K2TeO4 (I-42m)

K2TeO4 was modelled from Rb2TeO4 (I-42m) by replacing Rb by K.

r2SCAN: meta-GGA DFT (our DFT code), gave the structure
HSE06: hybrid DFT (VASP), at the r2SCAN geometry
PBEsol: plane-wave DFT (VASP), relaxed for itself

Computing times, on virtual CPUs of a shared AMD EPYC server
Method | k-points | One run
r2SCAN (our DFT code) | 5×5×5 | 32 s on 1 CPU
PBEsol (VASP) | 5×5×5 | not given
r2SCAN+D3(BJ)-ATM (our DFT code) | 5×5×5 | 52 s on 1 CPU
SCAN+rVV10 (VASP) | 5×5×5 | not given
HSE12s (our DFT code) | 3×3×3 | 31 s on 1 CPU
HSE06 (VASP) | 3×3×3 | not given
HSE06+BSE (VASP) | 5×5×5 | not given
One run is the wall time to compute the 7-atom cell from scratch, at fixed geometry with those k-points, plus any analysis of its bands, orbitals and charges, which differs between methods. The time of a method with +BSE in its name includes its semilocal bands and screening, but not the run whose gap it borrows.

Spin-orbit coupling is left out of the properties listed below, though the crystal holds Te.

The crystal is tetragonal (I-42m). Its primitive cell in POSCAR format:
K2TeO4
1.0
-3.2075 3.2075 4.4437
3.2075 -3.2075 4.4437
3.2075 3.2075 -4.4437
O K Te
4 2 1
Direct
0.2816 0.2816 0.3313
0.7184 0.0497 0
0.9503 0.9503 0.6687
0.0497 0.7184 0
0.75 0.25 0.5
0.25 0.75 0.5
0 0 0

K has 4 O at 2.67 Å; Te has 4 O at 1.82 Å.

At 0 K, r2SCAN finds no imaginary vibration at the zone centre, though the machine-learned potential SevenNet-0+D3(BJ) finds it unstable, with imaginary vibration in a supercell of 56 atoms (down to 42i cm⁻¹).

Property | Method and value
Band gap (eV) | r2SCAN gives 3.72, HSE06 gives 4.88, PBEsol gives 3.00
Formation energy (eV/atom) | r2SCAN gives −1.459, PBEsol gives −1.415
Volume per atom (Å³) | r2SCAN gives 26.12, PBEsol gives 26.11
Mean static permittivity | r2SCAN gives 4.0, PBEsol gives 4.1
Bulk modulus (GPa) | PBEsol gives 18
Harmonic-mean electron mass (m_e) | r2SCAN gives 0.774, PBEsol gives 0.835

In r2SCAN the gap is nearly direct; the valence edge is mainly O p; the conduction edge is mainly K s and O p. LDA in our DFT code disagrees on the volume per atom, giving 24.24 Å³. Excitons were added by the Bethe-Salpeter equation (HSE06+BSE, in VASP), on PBEsol bands moved rigidly to the gap of HSE06. In tests, such excitons' binding energies lay up to 35% above those of published calculations. The ions are held still. In a polar crystal their screening weakens the real binding, at times severalfold if it is well under 1 eV. HSE06's gap is often 1 to 3 eV too narrow in a wide-gap crystal, and about 1 eV in a thin film, which puts the excitons too low by as much, and an index up to 15% too high. In HSE06+BSE, the lowest direct exciton's binding energy is 3.27 eV and the lowest bright exciton's energy is 2.79 eV. The binding energy counts from the smallest direct gap, and that exciton is dark or weak.